Relaxed structures: CuVO3

In CuVO3, a fraction x of the Cu atoms was replaced by Au. Every composition used one cell of 10 atoms with 2 of these sites, and the atoms and the lattice relaxed.

CuVO3 (R-3), relaxed in OFR2 (VASP):
{"group": "R-3", "cell": {"a": 4.92, "c": 13.982}, "sites": [["Cu", "6c", 0, 0, 0.1415], ["O", "18f", 0.0095, 0.6398, 0.9232], ["V", "6c", 0, 0, 0.3545]]}

CuVO3 (R-3), relaxed in BLYP (SIESTA):
{"group": "R-3", "cell": {"a": 5.054, "c": 14.6}, "sites": [["Cu", "6c", 0, 0, 0.1379], ["O", "18f", 0.0052, 0.6329, 0.9252], ["V", "6c", 0, 0, 0.3558]]}

CuAuV2O6 (R3), unstable to distortion according to a learned potential, relaxed in PBEsol (our DFT code) (doubtful: it relaxed to a cell whose proportions differ from the given one's by over 8%):
{"group": "R3", "cell": {"a": 4.975, "c": 15.102}, "sites": [["Au", "3a", 0, 0, 0.1408], ["Cu", "3a", 0, 0, 0.8639], ["O", "9b", 0.0016, 0.357, 0.9292], ["O", "9b", 0.0646, 0.7225, 0.4036], ["V", "3a", 0, 0, 0.3499], ["V", "3a", 0, 0, 0.6468]]}

CuAuV2O6 (R3), unstable to distortion according to a learned potential, relaxed in r2SCAN (our DFT code) (doubtful: it relaxed to a cell whose proportions differ from the given one's by over 8%):
{"group": "R3", "cell": {"a": 5.001, "c": 15.271}, "sites": [["Au", "3a", 0, 0, 0.1403], ["Cu", "3a", 0, 0, 0.8647], ["O", "9b", 0.0247, 0.334, 0.2632], ["O", "9b", 0.0678, 0.7271, 0.4029], ["V", "3a", 0, 0, 0.3507], ["V", "3a", 0, 0, 0.6461]]}

CuAuV2O6 (R3), unstable to distortion according to a learned potential, relaxed in OFR2 (VASP) (doubtful: it relaxed to a cell whose proportions differ from the given one's by over 8%):
{"group": "R3", "cell": {"a": 4.993, "c": 15.094}, "sites": [["Au", "3a", 0, 0, 0.1397], ["Cu", "3a", 0, 0, 0.8637], ["O", "9b", 0.0016, 0.357, 0.9293], ["O", "9b", 0.0682, 0.7255, 0.404], ["V", "3a", 0, 0, 0.3499], ["V", "3a", 0, 0, 0.6467]]}

CuAuV2O6 (R3), unstable to distortion according to a learned potential, relaxed in r2SCAN+rVV10 (our DFT code) (doubtful: it relaxed to a cell whose proportions differ from the given one's by over 8%):
{"group": "R3", "cell": {"a": 4.994, "c": 15.033}, "sites": [["Au", "3a", 0, 0, 0.8608], ["Cu", "3a", 0, 0, 0.1386], ["O", "9b", 0.0003, 0.3561, 0.0705], ["O", "9b", 0.0085, 0.6043, 0.9287], ["V", "3a", 0, 0, 0.354], ["V", "3a", 0, 0, 0.6492]]}

CuAuV2O6 (R3), unstable to distortion according to a learned potential, relaxed in BLYP (SIESTA):
{"group": "R3", "cell": {"a": 5.114, "c": 16.747}, "sites": [["Au", "3a", 0, 0, 0.8571], ["Cu", "3a", 0, 0, 0.1073], ["O", "9b", 0.0002, 0.3706, 0.0695], ["O", "9b", 0.0019, 0.6188, 0.9407], ["V", "3a", 0, 0, 0.3541], ["V", "3a", 0, 0, 0.6511]]}

AuVO3 (R-3), unstable to distortion according to a learned potential, relaxed in PBEsol (our DFT code):
{"group": "R-3", "cell": {"a": 4.938, "c": 16.815}, "sites": [["Au", "6c", 0, 0, 0.1446], ["O", "18f", 0.0067, 0.624, 0.9367], ["V", "6c", 0, 0, 0.3496]]}

AuVO3 (R-3), unstable to distortion according to a learned potential, relaxed in OFR2 (VASP):
{"group": "R-3", "cell": {"a": 4.948, "c": 16.903}, "sites": [["Au", "6c", 0, 0, 0.145], ["O", "18f", 0.0071, 0.6236, 0.9369], ["V", "6c", 0, 0, 0.3497]]}

AuVO3 (R-3), unstable to distortion according to a learned potential, relaxed in r2SCAN+rVV10 (our DFT code):
{"group": "R-3", "cell": {"a": 4.946, "c": 16.939}, "sites": [["Au", "6c", 0, 0, 0.1457], ["O", "18f", 0.0056, 0.3831, 0.9372], ["V", "6c", 0, 0, 0.3503]]}

AuVO3 (R-3), unstable to distortion according to a learned potential, relaxed in BLYP (SIESTA):
{"group": "R-3", "cell": {"a": 5.11, "c": 17.605}, "sites": [["Au", "6c", 0, 0, 0.1435], ["O", "18f", 0.0029, 0.6149, 0.9384], ["V", "6c", 0, 0, 0.3506]]}
